Hexagonal Hf3Mn2AlC5 from first principles

The starting structure is that of Zr3Al3C5 (P63/mmc), with the Al on one of its sites replaced by Mn, and Zr replaced by Hf.

Method
VASP relaxed the atoms and the lattice in PBE, with PBE PAW potentials (C, Al, Mn_pv, Hf_pv), a 520 eV cutoff, Gaussian smearing of 0.1 eV and 9×9×1 k-points along the computed cell's own vectors. The spins are collinear and spin–orbit coupling is left out, so no moment has an orbital part. An atom's moment is the part within a sphere round it, so the atoms' moments needn't add up to the cell's. In a test, such moments on V to Ni lay typically 0.2 to 0.4 μB from measured ordered moments. In a test, a search of spin orders like the one below ended with antiparallel spins for three in four known antiferromagnets, and with parallel ones for seven in eight ferromagnets.

Computing times, on virtual CPUs of a shared server
Method | k-points | Work | Runs | Total CPU time
PBE (VASP) | 9×9×1 | 1 cell of 22 atoms, relaxed | 6 | 83 min
A total includes any relaxation, mostly from another method's geometry, and further runs for band edges, spin states, other properties or references, whose cells and meshes can differ.

The PBE formation energy is against the pure elements, each relaxed by the same method, and has no fitted corrections. In a test on known compounds, such values lay typically 0.05 eV per atom from measured enthalpies, and over 0.18 in one case of ten. It doesn't show whether the crystal is stable against other compounds.

Results
Property | Method and value
Net spin moment of the 22-atom cell | PBE gives 5.26 μB
Formation energy | PBE gives −0.467 eV/atom
Volume | PBE gives 11.44 Å³ per atom

In PBE the state given has parallel spins, and no gap or one of under 0.1 eV. Its spins started with sizes of 4 μB on Mn. The crystal was first relaxed from a start with parallel spins, and two other patterns of signs were then tried at that geometry. The first state is the one given. The nearest other had antiparallel spins that cancel, and lay 8 meV per atom of Mn above it. So small a difference leaves the true order open. The relaxation kept the symmetry of the atoms and their starting spins. Any distortions of under 0.02 Å were then averaged out.

Structure
The crystal is hexagonal (P63/mmc). Its 22-atom cell in extended XYZ format, in Å:
22
Lattice="3.2728 0 0 -1.6364 2.8343 0 0 0 27.1398" pbc="T T T"
C 0 1.89 12.219
C 0 1.89 1.351
C 0 0 23.022
C 0 0 4.118
C 0 1.89 6.785
C 1.636 0.945 14.921
C 1.636 0.945 25.789
C 0 0 17.687
C 1.636 0.945 20.355
C 0 0 9.452
Al 0 0 20.355
Al 0 0 6.785
Mn 0 1.89 8.713
Mn 1.636 0.945 18.426
Mn 1.636 0.945 22.283
Mn 0 1.89 4.857
Hf 1.636 0.945 10.924
Hf 0 1.89 16.216
Hf 0 0 13.57
Hf 1.636 0.945 2.646
Hf 0 0 0
Hf 0 1.89 24.494

Spin moments in μB, in the same order of atoms:
PBE: 0.01 0.01 −0.05 −0.05 0.04 0.01 0.01 −0.05 0.04 −0.05 0.01 0.01 1.29 1.29 1.29 1.29 0.01 0.01 −0.01 0.01 −0.01 0.01